Orthorhombic Ba3SeTe2 from first principles

Ba3SeTe2 was derived from Sr3SeTe2 (Immm) by replacing Sr by Ba.

How was it computed?
Structure relaxed by HSE06 in a DFT program. Relaxed separately: r2SCAN, r2SCAN+rVV10+SOC and the machine-learned potential PET-MAD-S 1.6.

Computing times, on virtual CPUs of a shared AMD EPYC server
Method | k-points | One run
HSE06 | 6×6×6 | 47 s on 6 CPUs
r2SCAN | 6×6×6 | 64 s on 1 CPU
r2SCAN+rVV10+SOC | 6×6×6 | 54 s on 2 CPUs
DD-PBE0+SOC | 3×3×3 | 95 s on 4 CPUs
PET-MAD-S 1.6 | n/a | under 1 s on 1 CPU
One run is the wall time to compute the 6-atom cell from scratch, at fixed geometry with those k-points, plus any analysis of its bands, orbitals and charges, which differs between methods. One run of DD-PBE0+SOC leaves out the run for its permittivity.

What does the calculation predict?
Band gap (eV): HSE06 gives 2.38, r2SCAN gives 2.03, r2SCAN+rVV10+SOC gives 1.72
Formation energy (eV/atom): HSE06 gives −2.117, r2SCAN gives −2.195, r2SCAN+rVV10+SOC gives −2.187, PET-MAD-S 1.6 gives −2.239
Volume per atom (Å³): HSE06 gives 41.27, r2SCAN gives 41.56, r2SCAN+rVV10+SOC gives 40.75, PET-MAD-S 1.6 gives 41.14
Bulk modulus (GPa): PET-MAD-S 1.6 gives 33
Harmonic-mean hole mass (m_e): r2SCAN gives 0.47, r2SCAN+rVV10+SOC gives 0.44
Shear modulus (GPa): PET-MAD-S 1.6 gives 20
Debye temperature from elasticity (K): PET-MAD-S 1.6 gives 191

In HSE06 the gap is indirect.

What is known of its stability?
At 0 K, HSE06 finds no imaginary vibration at the zone centre.

Where are the atoms?
The crystal is orthorhombic (Immm). Its primitive cell in POSCAR format:
Ba3SeTe2
1.0
-4.8701 0 0
0 -6.9299 0
-2.435 -3.465 7.3365
Se Ba Te
1 3 2
Direct
0 0.5 0
0 0 0
0.657 0.657 0.686
0.343 0.343 0.314
0.3311 0.8311 0.3378
0.6689 0.1689 0.6622

Ba has 2 Se at 3.35 to 3.46 and 4 Te at 3.47 to 3.53 Å.